Orthorhombic Ge2Se3S from first principles

Ge2Se3S was derived from PbSe2 (I4/mcm) by replacing 25% of the Se by S in an ordered pattern, then replacing Pb by Ge.

Structure relaxed by PBEsol in a DFT program. Relaxed separately: the hybrid HSE06, the machine-learned potential PET-OMAD-S and r2SCAN.

Computing times, on virtual CPUs of a shared AMD EPYC server
Method | k-points | One run
PBEsol | 8×8×8 | 71 s on 1 CPU
r2SCAN | 8×8×8 | 70 s on 1 CPU
HSE06 | 8×8×8 | 1.7 min on 8 CPUs
HISS | 8×8×8 | 2.2 min on 8 CPUs
PET-OMAD-S | n/a | under 1 s on 1 CPU
One run is the wall time to compute the 6-atom cell from scratch, at fixed geometry with those k-points, plus any analysis of its bands, orbitals and charges, which differs between methods.

A machine-learned potential finds that this structure, once disturbed, distorts and gains at least 54 meV per atom. The formation energy's elemental references include the S8 molecule.

The crystal is orthorhombic, Fmm2 (No. 42), with a = 6.911 Å, b = 8.544 Å, c = 8.528 Å. Its sites are S 4a (0, 0, 0.630); Se 4a (0, 0, 0.366), 8c (0, 0.360, 0.489); Ge 8b (1/4, 1/4, 0.263). Ge has 2 S at 2.97 and 6 Se at 2.76 to 3.05 Å.

Property | PBEsol | HSE06 | PET-OMAD-S | r2SCAN
Formation energy (eV/atom) | −0.049 | 0.044 | −0.059 | 0.042
Volume per atom (Å³) | 20.98 | 22.26 | 20.68 | 22.76
Highest TO phonon at Γ (cm⁻¹) | 339 | n/a | 331 | 358

It has no band gap in PBEsol. It has none in HSE06 either.

At 0 K, PBEsol finds it unstable, with imaginary vibration at the zone centre (down to 83i cm⁻¹).